Relaxed structures: Ti2RuSi2

The outermost plane of Ti on both faces of a (100) film of Ti2RuSi2 was replaced by V, Hf or Ta. The film has 15 atoms in its cell. They relaxed, at the in-plane lattice that an earlier step gave it.

A (100) film of Ti2RuSi2, about 9 Å thick (on the ordered crystal's own axes), relaxed in PBEsol:
15
Lattice="6.1478 0 0 0 3.779 0 0 0 21.2133" pbc="T T F"
Si 2.253 1.889 6.545
Ti 4.431 0 6.723
Ru 6.118 1.889 7.549
Si 3.824 1.889 8.35
Ti 2.023 0 8.471
Ti 5.067 0 9.604
Si 0.839 1.889 9.759
Ru 3.074 1.889 10.607
Si 5.309 1.889 11.455
Ti 1.081 0 11.61
Ti 4.125 0 12.742
Si 2.324 1.889 12.864
Ru 0.03 1.889 13.665
Ti 1.717 0 14.49
Si 3.895 1.889 14.669

A (100) film of Ti2RuSi2, about 9 Å thick (on the ordered crystal's own axes), relaxed in r2SCAN:
15
Lattice="6.1478 0 0 0 3.779 0 0 0 21.2133" pbc="T T F"
Si 2.261 1.889 6.519
Ti 4.421 0 6.689
Ru 6.118 1.889 7.536
Si 3.819 1.889 8.334
Ti 2.016 0 8.453
Ti 5.062 0 9.599
Si 0.835 1.889 9.755
Ru 3.074 1.889 10.607
Si 5.313 1.889 11.458
Ti 1.085 0 11.614
Ti 4.132 0 12.76
Si 2.328 1.889 12.879
Ru 0.03 1.889 13.678
Ti 1.727 0 14.525
Si 3.886 1.889 14.695

A (100) film of Ti2RuSi2, about 9 Å thick (on the ordered crystal's own axes), with V for the outermost Ti, relaxed in PBEsol:
15
Lattice="6.1478 0 0 0 3.779 0 0 0 21.1242" pbc="T T F"
Si 2.249 1.889 6.502
V 4.484 0 6.865
Ru 6.081 1.889 7.506
Si 3.805 1.889 8.314
Ti 2.04 0 8.428
Ti 5.061 0 9.56
Si 0.837 1.889 9.705
Ru 3.074 1.889 10.562
Si 5.311 1.889 11.419
Ti 1.086 0 11.564
Ti 4.108 0 12.696
Si 2.342 1.889 12.811
Ru 0.067 1.889 13.619
V 1.664 0 14.259
Si 3.898 1.889 14.622

A (100) film of Ti2RuSi2, about 9 Å thick (on the ordered crystal's own axes), with V for the outermost Ti, relaxed in r2SCAN:
15
Lattice="6.1478 0 0 0 3.779 0 0 0 21.1242" pbc="T T F"
Si 2.258 1.889 6.474
V 4.494 0 6.835
Ru 6.076 1.889 7.494
Si 3.797 1.889 8.295
Ti 2.029 0 8.409
Ti 5.05 0 9.555
Si 0.832 1.889 9.701
Ru 3.074 1.889 10.562
Si 5.316 1.889 11.423
Ti 1.098 0 11.569
Ti 4.118 0 12.715
Si 2.351 1.889 12.829
Ru 0.071 1.889 13.63
V 1.654 0 14.289
Si 3.89 1.889 14.65

A (100) film of Ti2RuSi2, about 9 Å thick (on the ordered crystal's own axes), with Hf for the outermost Ti, relaxed in PBEsol:
15
Lattice="6.1478 0 0 0 3.779 0 0 0 21.1242" pbc="T T F"
Hf 4.455 0 6.511
Si 2.236 1.889 6.477
Ru 6.136 1.889 7.498
Si 3.817 1.889 8.306
Ti 2.01 0 8.418
Ti 5.077 0 9.542
Si 0.842 1.889 9.725
Ru 3.074 1.889 10.562
Si 5.306 1.889 11.399
Ti 1.07 0 11.582
Ti 4.138 0 12.706
Si 2.331 1.889 12.818
Ru 0.012 1.889 13.626
Hf 1.693 0 14.613
Si 3.912 1.889 14.647

A (100) film of Ti2RuSi2, about 9 Å thick (on the ordered crystal's own axes), with Hf for the outermost Ti, relaxed in r2SCAN:
15
Lattice="6.1478 0 0 0 3.779 0 0 0 21.1242" pbc="T T F"
Si 2.24 1.889 6.447
Hf 4.447 0 6.482
Ru 6.138 1.889 7.485
Si 3.812 1.889 8.288
Ti 2.001 0 8.395
Ti 5.071 0 9.539
Si 0.838 1.889 9.722
Ru 3.074 1.889 10.562
Si 5.309 1.889 11.402
Ti 1.077 0 11.585
Ti 4.146 0 12.729
Si 2.336 1.889 12.836
Ru 0.01 1.889 13.639
Hf 1.7 0 14.642
Si 3.908 1.889 14.677

A (100) film of Ti2RuSi2, about 9 Å thick (on the ordered crystal's own axes), with Ta for the outermost Ti, relaxed in PBEsol:
15
Lattice="6.1478 0 0 0 3.779 0 0 0 21.1242" pbc="T T F"
Si 2.278 1.889 6.473
Ta 4.461 0 6.687
Ru 6.098 1.889 7.484
Si 3.81 1.889 8.339
Ti 2.035 0 8.428
Ti 5.073 0 9.557
Si 0.841 1.889 9.713
Ru 3.074 1.889 10.562
Si 5.307 1.889 11.411
Ti 1.075 0 11.567
Ti 4.112 0 12.696
Si 2.338 1.889 12.785
Ru 0.05 1.889 13.64
Ta 1.687 0 14.437
Si 3.87 1.889 14.651

A (100) film of Ti2RuSi2, about 9 Å thick (on the ordered crystal's own axes), with Ta for the outermost Ti, relaxed in r2SCAN:
15
Lattice="6.1478 0 0 0 3.779 0 0 0 21.1242" pbc="T T F"
Si 2.285 1.889 6.448
Ta 4.455 0 6.662
Ru 6.094 1.889 7.47
Si 3.804 1.889 8.324
Ti 2.027 0 8.407
Ti 5.065 0 9.556
Si 0.837 1.889 9.709
Ru 3.074 1.889 10.562
Si 5.311 1.889 11.416
Ti 1.083 0 11.568
Ti 4.121 0 12.718
Si 2.343 1.889 12.8
Ru 0.054 1.889 13.654
Ta 1.693 0 14.463
Si 3.863 1.889 14.676
